Relaxed structures: Nb2VSi6

Films of Nb2VSi6 with (001) faces were cut to different thicknesses. Each has the bulk's composition, and bare surfaces. Indices refer to the conventional cell of the ordered crystal (C222). On the hexagonal axes of the simpler crystal in which V and Nb aren't told apart, (001) is of the type {0001}. The in-plane lattice was held at the bulk's, and all atoms relaxed.

The (001) surface of Nb2VSi6 (C222), 6.5 Å film, relaxed in PBEsol:
9
Lattice="4.7142 -0.0001 0 -2.3189 4.0604 0 0 0 17.343" pbc="T T F"
Si 3.528 0.722 6.521
Nb 1.198 2.03 6.546
Si -1.133 3.339 6.521
Si 1.126 0.643 8.672
V -1.159 2.03 8.672
Si 1.269 3.417 8.672
Nb 2.357 0 10.797
Si -0.019 1.388 10.822
Si 2.414 2.672 10.822

The (001) surface of Nb2VSi6 (C222), 13.0 Å film, relaxed in PBEsol:
18
Lattice="4.7142 -0.0001 0 -2.3189 4.0604 0 0 0 23.8296" pbc="T T F"
Si 3.533 0.732 6.542
Nb 1.198 2.03 6.527
Si -1.138 3.328 6.542
Si 1.12 0.661 8.648
Si 1.275 3.399 8.648
V -1.159 2.03 8.713
Nb 2.357 0 10.829
Si -0.004 1.31 10.799
Si 2.399 2.75 10.799
Si 3.588 0.669 13.03
Nb 1.198 2.03 13.001
Si -1.192 3.391 13.03
V -1.159 2.03 15.116
Si 1.139 0.629 15.182
Si 1.257 3.432 15.182
Nb 2.357 0 17.303
Si -0.031 1.389 17.288
Si 2.426 2.671 17.288

The (001) surface of Nb2VSi6 (C222), 19.5 Å film, relaxed in PBEsol:
27
Lattice="4.7142 -0.0001 0 -2.3189 4.0604 0 0 0 30.3162" pbc="T T F"
Si 3.535 0.731 6.542
Nb 1.198 2.03 6.523
Si -1.14 3.33 6.542
Si 1.121 0.664 8.646
Si 1.274 3.396 8.646
V -1.159 2.03 8.713
Nb 2.357 0 10.829
Si -0.002 1.307 10.793
Si 2.397 2.753 10.793
Si 3.59 0.679 13.032
Nb 1.198 2.03 12.988
Si -1.195 3.381 13.032
Si 1.13 0.645 15.158
V -1.159 2.03 15.158
Si 1.266 3.415 15.158
Nb 2.357 0 17.328
Si -0.014 1.314 17.284
Si 2.409 2.747 17.284
Si 3.589 0.666 19.523
Nb 1.198 2.03 19.488
Si -1.194 3.394 19.523
V -1.159 2.03 21.603
Si 1.141 0.628 21.67
Si 1.254 3.432 21.67
Nb 2.357 0 23.793
Si -0.03 1.387 23.774
Si 2.426 2.674 23.774
